Relaxed structures: Sn2GeSiO8

In Sn2GeSiO8, one Sn atom in 4 was replaced by Al, In or Sb. All runs used one cell of 24 atoms, in which the atoms and the lattice relaxed.

Al substituting for Sn in Sn2GeSiO8 (Cmmm), 1 in 4, relaxed in r2SCAN (VASP):
24
Lattice="0 6.2794 0 0 0 -6.4464 -5.898 -3.1397 3.2232" pbc="T T T"
O -1.57 3.14 -5.29
O -1.53 0 -4.382
Ge -5.868 0 -3.223
Si -2.966 0 -3.223
O -2.929 1.761 -3.223
Sn -4.4 3.14 -3.223
Sn -1.421 3.14 -3.223
O -2.929 4.518 -3.223
O -1.53 0 -2.065
O -4.341 0 -2.014
O -4.346 3.14 -1.175
O -1.57 3.14 -1.156
O -5.777 -1.275 0
O -3.073 -1.34 0
Al -4.407 0 0
Sn -1.58 0 0
O -5.777 1.275 0
O -3.073 1.34 0
O -0.025 1.308 0
Ge -5.876 3.14 0
Si -2.975 3.14 0
O -0.025 4.971 0
O -4.346 3.14 1.175
O -4.341 0 2.014

In substituting for Sn in Sn2GeSiO8 (Cmmm), 1 in 4, relaxed in r2SCAN (VASP):
24
Lattice="0 6.3799 0 0 0 -6.5429 -6.0065 -3.1899 3.2715" pbc="T T T"
O -1.537 3.19 -5.361
O -1.623 0 -4.453
Ge -5.969 0 -3.271
Si -3.035 0 -3.271
Ge -0.023 0 -3.271
O -3.004 1.801 -3.271
O -0.049 1.812 -3.271
Sn -4.483 3.19 -3.271
Sn -1.51 3.19 -3.271
O -3.004 4.578 -3.271
O -0.049 4.567 -3.271
O -4.424 0 -2.123
O -1.623 0 -2.09
O -4.422 3.19 -1.177
O -1.537 3.19 -1.182
O -2.954 -1.454 0
In -4.484 0 0
Sn -1.55 0 0
O -0.004 1.321 0
O -2.954 1.454 0
Si -2.976 3.19 0
O -0.004 5.059 0
O -4.422 3.19 1.177
O -4.424 0 2.123

In substituting for Sn in Sn2GeSiO8 (Cmmm), 1 in 4, relaxed in PBEsol (VASP):
24
Lattice="0 6.3941 0 0 0 -6.5526 -6.0216 -3.1971 3.2763" pbc="T T T"
O -1.542 3.197 -5.372
O -1.628 0 -4.457
Ge -5.981 0 -3.276
Si -3.043 0 -3.276
Ge -0.024 0 -3.276
O -3.012 1.807 -3.276
O -0.046 1.819 -3.276
Sn -4.494 3.197 -3.276
Sn -1.514 3.197 -3.276
O -3.012 4.587 -3.276
O -0.046 4.575 -3.276
O -4.435 0 -2.125
O -1.628 0 -2.096
O -4.432 3.197 -1.176
O -1.542 3.197 -1.18
O -2.965 -1.452 0
In -4.495 0 0
Sn -1.554 0 0
O -0.004 1.322 0
O -2.965 1.452 0
Si -2.983 3.197 0
O -0.004 5.072 0
O -4.432 3.197 1.176
O -4.435 0 2.125

Sb substituting for Sn in Sn2GeSiO8 (Cmmm), 1 in 4, relaxed in r2SCAN (VASP):
24
Lattice="0 6.396 0 0 0 -6.5016 -6.0421 -3.198 3.2508" pbc="T T T"
O -1.587 3.198 -5.33
O -1.593 0 -4.425
O -6.039 -1.866 -3.251
Si -2.997 0 -3.251
O -3.025 1.791 -3.251
O -6.039 1.866 -3.251
O -0.003 1.863 -3.251
Sn -4.503 3.198 -3.251
Sn -1.551 3.198 -3.251
O -0.003 4.533 -3.251
O -3.025 4.605 -3.251
O -4.462 0 -2.082
O -1.593 0 -2.077
O -4.45 3.198 -1.17
O -1.587 3.198 -1.172
O -3.011 -1.411 0
Sb -4.5 0 0
Sn -1.526 0 0
O -3.011 1.411 0
Ge -6.039 3.198 0
Si -3.026 3.198 0
Ge -0.024 3.198 0
O -4.45 3.198 1.17
O -4.462 0 2.082

Sb substituting for Sn in Sn2GeSiO8 (Cmmm), 1 in 4, relaxed in PBEsol (VASP):
24
Lattice="0 6.4149 0 0 0 -6.5109 -6.0593 -3.2075 3.2554" pbc="T T T"
O -1.596 3.207 -5.34
O -1.596 0 -4.429
O -6.056 -1.873 -3.255
Si -3.005 0 -3.255
O -3.033 1.797 -3.255
O -6.056 1.873 -3.255
O 0 1.872 -3.255
Sn -4.515 3.207 -3.255
Sn -1.557 3.207 -3.255
O 0 4.543 -3.255
O -3.033 4.618 -3.255
O -4.473 0 -2.086
O -1.596 0 -2.082
O -4.462 3.207 -1.169
O -1.596 3.207 -1.171
O -3.022 -1.41 0
Sb -4.512 0 0
Sn -1.529 0 0
O -3.022 1.41 0
Ge -6.056 3.207 0
Si -3.036 3.207 0
Ge -0.026 3.207 0
O -4.462 3.207 1.169
O -4.473 0 2.086
